Relaxed structures: AuSn4

The outermost plane of Sn on both faces of a (001) film of AuSn4 was replaced by In, Sb or Pb. The film has 15 atoms in its cell. They relaxed, at the in-plane lattice that an earlier step gave it.

A (001) film of AuSn4, about 10 Å thick, relaxed in PBE (Quantum ESPRESSO):
15
Lattice="6.6652 0 0 -3.3326 5.9884 0 0 0 21.7452" pbc="T T F"
Sn 4.478 1.03 6.435
Sn -1.145 4.766 6.435
Au 3.333 5.892 7.707
Sn 2.329 1.413 8.55
Sn 1.004 4.383 8.55
Sn 5.463 1.445 9.77
Sn -2.13 4.351 9.77
Au 0 5.892 10.873
Sn 1.203 1.445 11.975
Sn 2.13 4.351 11.975
Sn 4.337 1.413 13.195
Sn -1.004 4.383 13.195
Au 3.333 5.892 14.039
Sn 2.187 1.03 15.31
Sn 1.145 4.766 15.31

A (001) film of AuSn4, about 10 Å thick, with In for the outermost Sn, relaxed in PBE (Quantum ESPRESSO):
15
Lattice="6.6652 0 0 -3.3326 5.9884 0 0 0 21.8577" pbc="T T F"
In 4.687 1.354 6.731
In -1.355 4.441 6.731
Au 3.333 5.892 8.029
Sn 2.276 1.437 8.579
Sn 1.057 4.359 8.579
Sn 5.462 1.506 10.038
Sn -2.129 4.29 10.038
Au 0 5.892 10.929
Sn 1.204 1.506 11.82
Sn 2.129 4.29 11.82
Sn 4.389 1.437 13.279
Sn -1.057 4.359 13.279
Au 3.333 5.892 13.828
In 1.978 1.354 15.126
In 1.355 4.441 15.126

A (001) film of AuSn4, about 10 Å thick, with Sb for the outermost Sn, relaxed in PBE (Quantum ESPRESSO):
15
Lattice="6.6652 0 0 -3.3326 5.9884 0 0 0 21.8577" pbc="T T F"
Sb 4.4 0.971 6.559
Sb -1.067 4.825 6.559
Au 3.333 5.892 7.715
Sn 2.336 1.467 8.663
Sn 0.996 4.329 8.663
Sn 5.506 1.454 9.821
Sn -2.173 4.342 9.821
Au 0 5.892 10.929
Sn 1.159 1.454 12.037
Sn 2.173 4.342 12.037
Sn 4.329 1.467 13.195
Sn -0.996 4.329 13.195
Au 3.333 5.892 14.143
Sb 2.266 0.971 15.299
Sb 1.067 4.825 15.299

A (001) film of AuSn4, about 10 Å thick, with Pb for the outermost Sn, relaxed in PBE (Quantum ESPRESSO):
15
Lattice="6.6652 0 0 -3.3326 5.9884 0 0 0 21.8577" pbc="T T F"
Pb 4.507 1.136 6.408
Pb -1.175 4.66 6.408
Au 3.333 5.892 7.813
Sn 2.312 1.412 8.609
Sn 1.02 4.384 8.609
Sn 5.455 1.456 9.83
Sn -2.123 4.34 9.83
Au 0 5.892 10.929
Sn 1.21 1.456 12.028
Sn 2.123 4.34 12.028
Sn 4.353 1.412 13.249
Sn -1.02 4.384 13.249
Au 3.333 5.892 14.045
Pb 2.158 1.136 15.449
Pb 1.175 4.66 15.449
